Monoclinic Au2CuSn3 from first principles

The starting structure is that of AuSn (P6_3/mmc), with 1/3 of the Au replaced by Cu in one ordered arrangement.

Method
We optimised the atoms and lattice with plane-wave PBE in GPAW, keeping the symmetry. For comparison we relaxed it with the machine-learned potential PET-MAD-S 1.6.

Computing times, on virtual CPUs of a shared server
Method | k-points | One run
PBE (GPAW) | 8×8×4 | 5.8 min on 8 CPUs
PET-MAD-S 1.6 | n/a | under 1 s on 1 CPU
One run is the wall time to compute the 12-atom cell from scratch, at fixed geometry with those k-points, plus any analysis of its bands, orbitals and charges, which differs between methods.

The density of states is a broadened average over interpolated bands, and can be 20% or more from the value at the Fermi level itself. The k-mesh alone can make changes of about 3% in the density of states, so its trend here is hardly resolved.

Structure
The crystal is monoclinic, C2/m (No. 12), with a = 13.247 Å, b = 4.357 Å, c = 9.277 Å, β = 91.4°. Its sites are Cu 4i (0.3361, 0, 0.163); Sn 4i (0.5290, 0, 0.302), 4i (0.1882, 0, 0.652), 4i (0.1457, 0, 0.018); Au 2c (0, 0, 1/2), 4i (0.1765, 0, 0.330), 2b (0, 1/2, 0).

Properties
Property | PBE | PET-MAD-S 1.6
Formation energy (eV/atom) | −0.142 | −0.082
Volume per atom (Å³) | 22.30 | 21.52
Bulk modulus (GPa) | n/a | 81
Density of states within 0.4 eV of E_F (states/eV per atom) | 0.39 | n/a

It has no band gap in PBE.

Stability
At 0 K, PET-MAD-S 1.6 finds no imaginary vibration in a supercell of 48 atoms.